Relaxed structures: IrIn2BiO8

Biaxial strain was applied to IrIn2BiO8 in the (001) plane. Positive strain is tensile. Indices refer to the conventional cell of the ordered crystal (Cmmm). The atoms and the rest of the lattice relaxed, so that the only stress is the imposed one.

IrIn2BiO8 (Cmmm), spin-polarized, relaxed in r2SCAN (VASP):
{"group": "Cmmm", "cell": {"a": 6.746, "b": 6.927, "c": 6.558}, "sites": [["Bi", "2a", 0, 0, 0], ["In", "4l", 0, 0.5, 0.2562], ["Ir", "2d", 0, 0, 0.5], ["O", "4g", 0.1922, 0.5, 0], ["O", "4h", 0.2137, 0.5, 0.5], ["O", "8n", 0, 0.1843, 0.2689]]}

IrIn2BiO8 (Cmmm), spin-polarized, relaxed in PBEsol (VASP):
{"group": "Cmmm", "cell": {"a": 6.745, "b": 6.931, "c": 6.561}, "sites": [["Bi", "2a", 0, 0, 0], ["In", "4l", 0, 0.5, 0.2563], ["Ir", "2d", 0, 0, 0.5], ["O", "4g", 0.1904, 0.5, 0], ["O", "4h", 0.2138, 0.5, 0.5], ["O", "8n", 0, 0.1839, 0.2724]]}

IrIn2BiO8 (Cmmm), -1.6% biaxial strain in the (001) plane, spin-polarized, relaxed in r2SCAN (VASP):
{"group": "Cmmm", "cell": {"a": 6.638, "b": 6.816, "c": 6.63}, "sites": [["Bi", "2a", 0, 0, 0], ["In", "4l", 0, 0.5, 0.2567], ["Ir", "2d", 0, 0, 0.5], ["O", "4g", 0.1909, 0.5, 0], ["O", "4h", 0.212, 0.5, 0.5], ["O", "8n", 0, 0.1845, 0.2684]]}

IrIn2BiO8 (Cmmm), -1.6% biaxial strain in the (001) plane, spin-polarized, relaxed in PBEsol (VASP):
{"group": "Cmmm", "cell": {"a": 6.637, "b": 6.82, "c": 6.632}, "sites": [["Bi", "2a", 0, 0, 0], ["In", "4l", 0, 0.5, 0.2568], ["Ir", "2d", 0, 0, 0.5], ["O", "4g", 0.1891, 0.5, 0], ["O", "4h", 0.212, 0.5, 0.5], ["O", "8n", 0, 0.1841, 0.2719]]}

IrIn2BiO8 (Cmmm), -0.8% biaxial strain in the (001) plane, spin-polarized, relaxed in r2SCAN (VASP):
{"group": "Cmmm", "cell": {"a": 6.692, "b": 6.872, "c": 6.593}, "sites": [["Bi", "2a", 0, 0, 0], ["In", "4l", 0, 0.5, 0.2564], ["Ir", "2d", 0, 0, 0.5], ["O", "4g", 0.1916, 0.5, 0], ["O", "4h", 0.2129, 0.5, 0.5], ["O", "8n", 0, 0.1844, 0.2687]]}

IrIn2BiO8 (Cmmm), -0.8% biaxial strain in the (001) plane, spin-polarized, relaxed in PBEsol (VASP):
{"group": "Cmmm", "cell": {"a": 6.691, "b": 6.875, "c": 6.595}, "sites": [["Bi", "2a", 0, 0, 0], ["In", "4l", 0, 0.5, 0.2566], ["Ir", "2d", 0, 0, 0.5], ["O", "4g", 0.1898, 0.5, 0], ["O", "4h", 0.2129, 0.5, 0.5], ["O", "8n", 0, 0.1841, 0.2721]]}

IrIn2BiO8 (Cmmm), +0.8% biaxial strain in the (001) plane, spin-polarized, relaxed in r2SCAN (VASP):
{"group": "Cmmm", "cell": {"a": 6.8, "b": 6.983, "c": 6.525}, "sites": [["Bi", "2a", 0, 0, 0], ["In", "4l", 0, 0.5, 0.2559], ["Ir", "2d", 0, 0, 0.5], ["O", "4g", 0.1927, 0.5, 0], ["O", "4h", 0.2145, 0.5, 0.5], ["O", "8n", 0, 0.1841, 0.2692]]}

IrIn2BiO8 (Cmmm), +0.8% biaxial strain in the (001) plane, spin-polarized, relaxed in PBEsol (VASP):
{"group": "Cmmm", "cell": {"a": 6.799, "b": 6.986, "c": 6.528}, "sites": [["Bi", "2a", 0, 0, 0], ["In", "4l", 0, 0.5, 0.2561], ["Ir", "2d", 0, 0, 0.5], ["O", "4g", 0.1909, 0.5, 0], ["O", "4h", 0.2146, 0.5, 0.5], ["O", "8n", 0, 0.1837, 0.2727]]}

IrIn2BiO8 (Cmmm), +1.6% biaxial strain in the (001) plane, spin-polarized, relaxed in r2SCAN (VASP):
{"group": "Cmmm", "cell": {"a": 6.854, "b": 7.038, "c": 6.493}, "sites": [["Bi", "2a", 0, 0, 0], ["In", "4l", 0, 0.5, 0.2557], ["Ir", "2d", 0, 0, 0.5], ["O", "4g", 0.1931, 0.5, 0], ["O", "4h", 0.2152, 0.5, 0.5], ["O", "8n", 0, 0.1838, 0.2696]]}

IrIn2BiO8 (Cmmm), +1.6% biaxial strain in the (001) plane, spin-polarized, relaxed in PBEsol (VASP):
{"group": "Cmmm", "cell": {"a": 6.853, "b": 7.042, "c": 6.497}, "sites": [["Bi", "2a", 0, 0, 0], ["In", "4l", 0, 0.5, 0.2559], ["Ir", "2d", 0, 0, 0.5], ["O", "4g", 0.1914, 0.5, 0], ["O", "4h", 0.2154, 0.5, 0.5], ["O", "8n", 0, 0.1835, 0.273]]}

IrIn2BiO8 (Cmmm), +1.6% biaxial strain in the (001) plane, other dimensions held, spin-polarized, relaxed in r2SCAN (VASP):
{"group": "Cmmm", "cell": {"a": 6.854, "b": 7.038, "c": 6.558}, "sites": [["Bi", "2a", 0, 0, 0], ["In", "4l", 0, 0.5, 0.2559], ["Ir", "2d", 0, 0, 0.5], ["O", "4g", 0.1924, 0.5, 0], ["O", "4h", 0.2147, 0.5, 0.5], ["O", "8n", 0, 0.1832, 0.2703]]}

IrIn2BiO8 (Cmmm), +1.6% biaxial strain in the (001) plane, other dimensions held, spin-polarized, relaxed in PBEsol (VASP):
{"group": "Cmmm", "cell": {"a": 6.853, "b": 7.042, "c": 6.561}, "sites": [["Bi", "2a", 0, 0, 0], ["In", "4l", 0, 0.5, 0.2561], ["Ir", "2d", 0, 0, 0.5], ["O", "4g", 0.1906, 0.5, 0], ["O", "4h", 0.215, 0.5, 0.5], ["O", "8n", 0, 0.1828, 0.2738]]}
